Relaxed structures: Sc10As3Se3

One point defect at a time was put into Sc10As3Se3: As-on-Sc antisite (5-fold site); Se vacancy. The perfect cell has 32 atoms. Its lattice was held, and the atoms relaxed.

Sc10As3Se3 (P-62m), relaxed in r2SCAN:
{"group": "P-62m", "cell": {"a": 7.993, "c": 5.571}, "sites": [["As", "3f", 0, 0.3823, 0], ["Sc", "3f", 0, 0.7462, 0], ["Sc", "3g", 0, 0.2548, 0.5], ["Sc", "4h", "1/3", "2/3", 0.2475], ["Se", "3g", 0, 0.6189, 0.5]]}

Sc10As3Se3 (P-62m), relaxed in PBEsol:
{"group": "P-62m", "cell": {"a": 7.907, "c": 5.502}, "sites": [["As", "3f", 0, 0.6159, 0], ["Sc", "3f", 0, 0.2535, 0], ["Sc", "3g", 0, 0.7457, 0.5], ["Sc", "4h", "1/3", "2/3", 0.2481], ["Se", "3g", 0, 0.383, 0.5]]}

A neutral As-on-Sc antisite (5-fold site) in Sc10As3Se3 (P-62m), 32-atom cell, relaxed in r2SCAN:
32
Lattice="7.9927 0 0 -3.9964 6.9219 0 0 0 11.1419" pbc="T T T"
As 1.481 2.689 0.009
As 5.477 4.232 0.009
Sc 3.948 2.253 1.4
Sc -0.048 4.669 1.4
As 7.79 0 1.567
Se 3.055 0 2.874
Sc 0.984 1.78 2.921
Se 6.402 2.732 2.852
Se 2.406 4.19 2.852
Sc 4.98 5.142 2.921
Sc 3.987 2.254 4.24
Sc -0.009 4.668 4.24
Sc 1.984 0 5.632
Sc 6.944 1.728 5.616
As 1.485 2.641 5.624
As 5.482 4.281 5.624
Sc 2.947 5.194 5.616
As 4.894 0 5.718
Sc 3.937 2.318 6.979
Sc -0.059 4.604 6.979
Se 2.935 0 8.358
Sc 5.874 0 8.374
Sc 0.943 1.759 8.37
Se 6.403 2.623 8.359
Se 2.407 4.299 8.359
Sc 4.939 5.163 8.37
Sc 3.911 2.322 9.776
Sc -0.085 4.6 9.776
As 4.785 0 11.021
Sc 1.939 0 11.119
Sc 6.888 1.76 11.106
Sc 2.892 5.161 11.106

A neutral As-on-Sc antisite (5-fold site) in Sc10As3Se3 (P-62m), 32-atom cell, relaxed in PBEsol:
32
Lattice="7.9067 0 0 -3.9533 6.8474 0 0 0 11.0043" pbc="T T T"
Sc 1.925 0 0.001
As 1.465 2.66 0.019
As 5.419 4.187 0.019
Sc 3.899 2.242 1.389
Sc -0.054 4.605 1.389
As 7.674 0 1.577
Se 3.033 0 2.824
Se 6.328 2.681 2.801
Se 2.375 4.166 2.801
Sc 0.988 1.777 2.874
Sc 4.942 5.07 2.874
Sc 3.936 2.243 4.18
Sc -0.017 4.604 4.18
As 1.476 2.625 5.548
As 5.43 4.222 5.548
Sc 1.976 0 5.559
As 4.825 0 5.628
Sc 6.864 1.712 5.551
Sc 2.91 5.135 5.551
Sc 3.898 2.292 6.896
Sc -0.056 4.555 6.896
Se 2.931 0 8.263
Sc 5.811 0 8.27
Sc 0.936 1.735 8.267
Se 6.328 2.608 8.258
Se 2.374 4.239 8.258
Sc 4.889 5.112 8.267
Sc 3.871 2.295 9.654
Sc -0.082 4.552 9.654
As 4.731 0 10.905
Sc 6.81 1.749 10.963
Sc 2.857 5.098 10.963

A neutral Se vacancy in Sc10As3Se3 (P-62m), 32-atom cell, relaxed in r2SCAN:
{"group": "Amm2", "cell": {"a": 11.142, "b": 13.844, "c": 7.993}, "sites": [["As", "4c", 0.243, 0, 0.6113], ["As", "8f", 0.25, 0.1906, 0.1914], ["Sc", "2a", 0, 0, 0.7411], ["Sc", "2b", 0.5, 0, 0.7444], ["Sc", "4c", 0.2559, 0, 0.252], ["Sc", "4d", 0, 0.1221, 0.1335], ["Sc", "4e", 0.5, 0.1279, 0.1271], ["Sc", "8f", 0.1283, 0.1682, 0.4999], ["Sc", "8f", 0.2507, 0.1257, 0.8728], ["Sc", "8f", 0.3744, 0.1665, 0.5003], ["Se", "2b", 0.5, 0, 0.3822], ["Se", "4d", 0, 0.1895, 0.813], ["Se", "4e", 0.5, 0.1906, 0.8091]]}

A neutral Se vacancy in Sc10As3Se3 (P-62m), 32-atom cell, relaxed in PBEsol:
{"group": "Amm2", "cell": {"a": 11.004, "b": 13.695, "c": 7.907}, "sites": [["As", "4c", 0.2443, 0, 0.3893], ["As", "8f", 0.2496, 0.1915, 0.8078], ["Sc", "2a", 0, 0, 0.2552], ["Sc", "2b", 0.5, 0, 0.2549], ["Sc", "4c", 0.2571, 0, 0.7483], ["Sc", "4d", 0, 0.1226, 0.8683], ["Sc", "4e", 0.5, 0.1276, 0.873], ["Sc", "8f", 0.1276, 0.1675, 0.5001], ["Sc", "8f", 0.2504, 0.1258, 0.127], ["Sc", "8f", 0.3743, 0.1666, 0.4997], ["Se", "2b", 0.5, 0, 0.6159], ["Se", "4d", 0, 0.1912, 0.1886], ["Se", "4e", 0.5, 0.1915, 0.1918]]}
